Relaxed structures: Hf3N4

In Hf3N4, a fraction x of the Hf atoms was replaced by Ge. Every composition used one cell of 14 atoms with 6 of these sites, and the atoms and the lattice relaxed.

Hf3N4 (I-43d), relaxed in MS-PBEl (VASP):
{"group": "I-43d", "cell": {"a": 6.684}, "sites": [["Hf", "12b", 0, 0.25, 0.875], ["N", "16c", 0.0665, 0.4335, 0.5665]]}

Hf2GeN4 (I-42d), relaxed in r2SCAN (our DFT code):
{"group": "I-42d", "cell": {"a": 7.34, "c": 6.621}, "sites": [["Ge", "4b", 0, 0, 0.5], ["Hf", "8d", 0.2036, 0.25, 0.125], ["N", "16e", 0.0375, 0.2232, 0.3749]]}

Hf2GeN4 (I-42d), relaxed in PBEsol (our DFT code):
{"group": "I-42d", "cell": {"a": 7.314, "c": 6.584}, "sites": [["Ge", "4b", 0, 0, 0.5], ["Hf", "8d", 0.2042, 0.25, 0.125], ["N", "16e", 0.0386, 0.2263, 0.3775]]}

Hf2GeN4 (I-42d), relaxed in r2SCAN+D3(BJ) (our DFT code):
{"group": "I-42d", "cell": {"a": 7.316, "c": 6.598}, "sites": [["Ge", "4b", 0, 0, 0.5], ["Hf", "8d", 0.204, 0.25, 0.125], ["N", "16e", 0.0381, 0.2242, 0.3761]]}

Hf2GeN4 (I-42d), relaxed in MS-PBEl (VASP):
{"group": "I-42d", "cell": {"a": 7.332, "c": 6.632}, "sites": [["Ge", "4b", 0, 0, 0.5], ["Hf", "8d", 0.2031, 0.25, 0.125], ["N", "16e", 0.037, 0.2238, 0.3745]]}

HfGe2N4 (I-42d), unstable to distortion according to a learned potential, relaxed in r2SCAN (our DFT code):
{"group": "I-42d", "cell": {"a": 7.286, "c": 6.159}, "sites": [["Ge", "8d", 0.0953, 0.75, 0.125], ["Hf", "4b", 0, 0, 0.5], ["N", "16e", 0.0362, 0.2308, 0.8657]]}

HfGe2N4 (I-42d), unstable to distortion according to a learned potential, relaxed in PBEsol (our DFT code):
{"group": "I-42d", "cell": {"a": 7.282, "c": 6.076}, "sites": [["Ge", "8d", 0.0936, 0.75, 0.125], ["Hf", "4b", 0, 0, 0.5], ["N", "16e", 0.0343, 0.2267, 0.8589]]}

HfGe2N4 (I-42d), unstable to distortion according to a learned potential, relaxed in r2SCAN+D3(BJ) (our DFT code):
{"group": "I-42d", "cell": {"a": 7.268, "c": 6.098}, "sites": [["Ge", "8d", 0.0946, 0.75, 0.125], ["Hf", "4b", 0, 0, 0.5], ["N", "16e", 0.0355, 0.2284, 0.8626]]}

HfGe2N4 (I-42d), unstable to distortion according to a learned potential, relaxed in MS-PBEl (VASP):
{"group": "I-42d", "cell": {"a": 7.277, "c": 6.22}, "sites": [["Ge", "8d", 0.0933, 0.75, 0.125], ["Hf", "4b", 0, 0, 0.5], ["N", "16e", 0.0365, 0.2318, 0.8666]]}

HfGe5N8 (I-4), relaxed in r2SCAN+D3(BJ) (our DFT code):
{"group": "I-4", "cell": {"a": 6.941, "c": 6.892}, "sites": [["Ge", "2b", 0, 0, 0.5], ["Ge", "8g", 0.1138, 0.7534, 0.8723], ["Hf", "2c", 0, 0.5, 0.25], ["N", "8g", 0.032, 0.2277, 0.6452], ["N", "8g", 0.0324, 0.2606, 0.0923]]}

HfGe5N8 (I-4), relaxed in MS-PBEl (VASP):
{"group": "I-4", "cell": {"a": 6.961, "c": 6.957}, "sites": [["Ge", "2b", 0, 0, 0.5], ["Ge", "8g", 0.1124, 0.7523, 0.8736], ["Hf", "2c", 0, 0.5, 0.25], ["N", "8g", 0.0321, 0.227, 0.6466], ["N", "8g", 0.0342, 0.2617, 0.092]]}

Ge3N4 (I-43d), relaxed in r2SCAN+D3(BJ) (our DFT code):
{"group": "I-43d", "cell": {"a": 6.787}, "sites": [["Ge", "12b", 0, 0.25, 0.875], ["N", "16c", 0.0267, 0.0267, 0.0267]]}

Ge3N4 (I-43d), relaxed in MS-PBEl (VASP):
{"group": "I-43d", "cell": {"a": 6.823}, "sites": [["Ge", "12b", 0, 0.25, 0.875], ["N", "16c", 0.0272, 0.0272, 0.0272]]}
